Relaxed structures: Pt2AuCu9

One point defect at a time was put into Pt2AuCu9: Cu vacancy (site 2 of 4); Pt vacancy. The perfect cell has 48 atoms. Its lattice was held, and the atoms relaxed.

Pt2AuCu9 (P4/mmm), relaxed in r2SCAN:
{"group": "P4/mmm", "cell": {"a": 3.707, "c": 11.058}, "sites": [["Au", "1a", 0, 0, 0], ["Cu", "1c", 0.5, 0.5, 0], ["Cu", "2e", 0, 0.5, 0.5], ["Cu", "2h", 0.5, 0.5, 0.3351], ["Cu", "4i", 0, 0.5, 0.1705], ["Pt", "2g", 0, 0, 0.3348]]}

Pt2AuCu9 (P4/mmm), relaxed in PBEsol:
{"group": "P4/mmm", "cell": {"a": 3.688, "c": 11.005}, "sites": [["Au", "1a", 0, 0, 0], ["Cu", "1c", 0.5, 0.5, 0], ["Cu", "2e", 0, 0.5, 0.5], ["Cu", "2h", 0.5, 0.5, 0.335], ["Cu", "4i", 0, 0.5, 0.1702], ["Pt", "2g", 0, 0, 0.3346]]}

A neutral Cu vacancy (site 2 of 4) in Pt2AuCu9 (P4/mmm), 48-atom cell, relaxed in r2SCAN:
{"group": "Immm", "cell": {"a": 7.413, "b": 7.413, "c": 22.115}, "sites": [["Au", "8m", 0.2499, 0.5, 0.2501], ["Cu", "2b", 0, 0.5, 0.5], ["Cu", "2c", 0, 0, 0.5], ["Cu", "2d", 0, 0.5, 0], ["Cu", "4i", 0, 0, 0.1641], ["Cu", "4i", 0, 0, 0.3356], ["Cu", "4j", 0, 0.5, 0.1647], ["Cu", "4j", 0, 0.5, 0.3366], ["Cu", "8l", 0, 0.2479, 0.0814], ["Cu", "8l", 0, 0.2501, 0.2504], ["Cu", "8l", 0, 0.2505, 0.4183], ["Cu", "8n", 0.2484, 0.2488, 0], ["Cu", "16o", 0.2492, 0.2494, 0.1642], ["Pt", "8m", 0.2464, 0, 0.0811], ["Pt", "8m", 0.2493, 0.5, 0.0824]]}

A neutral Cu vacancy (site 2 of 4) in Pt2AuCu9 (P4/mmm), 48-atom cell, relaxed in PBEsol:
{"group": "Immm", "cell": {"a": 7.376, "b": 7.376, "c": 22.011}, "sites": [["Au", "8m", 0.2499, 0.5, 0.2501], ["Cu", "2b", 0, 0.5, 0.5], ["Cu", "2c", 0, 0, 0.5], ["Cu", "2d", 0, 0.5, 0], ["Cu", "4i", 0, 0, 0.1642], ["Cu", "4i", 0, 0, 0.3354], ["Cu", "4j", 0, 0.5, 0.1648], ["Cu", "4j", 0, 0.5, 0.3366], ["Cu", "8l", 0, 0.2482, 0.0814], ["Cu", "8l", 0, 0.2501, 0.2504], ["Cu", "8l", 0, 0.2507, 0.4182], ["Cu", "8n", 0.2483, 0.2491, 0], ["Cu", "16o", 0.2492, 0.2493, 0.1644], ["Pt", "8m", 0.246, 0, 0.0811], ["Pt", "8m", 0.2494, 0.5, 0.0825]]}

A neutral Pt vacancy in Pt2AuCu9 (P4/mmm), 48-atom cell, relaxed in r2SCAN:
{"group": "I4mm", "cell": {"a": 7.413, "c": 22.115}, "sites": [["Au", "2a", 0, 0, 0.0017], ["Au", "2a", 0, 0, 0.5], ["Au", "4b", 0, 0.5, 0.0002], ["Cu", "8c", 0.2468, 0.2468, 0.1677], ["Cu", "8c", 0.2493, 0.2493, 0.3315], ["Cu", "8c", 0.2495, 0.2495, 0.001], ["Cu", "8d", 0, 0.2447, 0.0879], ["Cu", "8d", 0, 0.2453, 0.2477], ["Cu", "8d", 0, 0.2493, 0.9147], ["Cu", "8d", 0, 0.2499, 0.4144], ["Cu", "8d", 0, 0.2508, 0.5857], ["Cu", "8d", 0, 0.2508, 0.7496], ["Pt", "2a", 0, 0, 0.3308], ["Pt", "2a", 0, 0, 0.6675], ["Pt", "2a", 0, 0, 0.8324], ["Pt", "4b", 0, 0.5, 0.1673], ["Pt", "4b", 0, 0.5, 0.3322]]}

A neutral Pt vacancy in Pt2AuCu9 (P4/mmm), 48-atom cell, relaxed in PBEsol:
{"group": "I4mm", "cell": {"a": 7.376, "c": 22.011}, "sites": [["Au", "2a", 0, 0, 0.0015], ["Au", "2a", 0, 0, 0.5], ["Au", "4b", 0, 0.5, 0.0003], ["Cu", "8c", 0.2468, 0.2468, 0.1676], ["Cu", "8c", 0.2493, 0.2493, 0.3316], ["Cu", "8c", 0.2495, 0.2495, 0.001], ["Cu", "8d", 0, 0.2446, 0.0877], ["Cu", "8d", 0, 0.2451, 0.2477], ["Cu", "8d", 0, 0.2494, 0.9149], ["Cu", "8d", 0, 0.25, 0.4146], ["Cu", "8d", 0, 0.2508, 0.5855], ["Cu", "8d", 0, 0.2508, 0.7496], ["Pt", "2a", 0, 0, 0.3311], ["Pt", "2a", 0, 0, 0.6674], ["Pt", "2a", 0, 0, 0.8324], ["Pt", "4b", 0, 0.5, 0.1673], ["Pt", "4b", 0, 0.5, 0.3321]]}
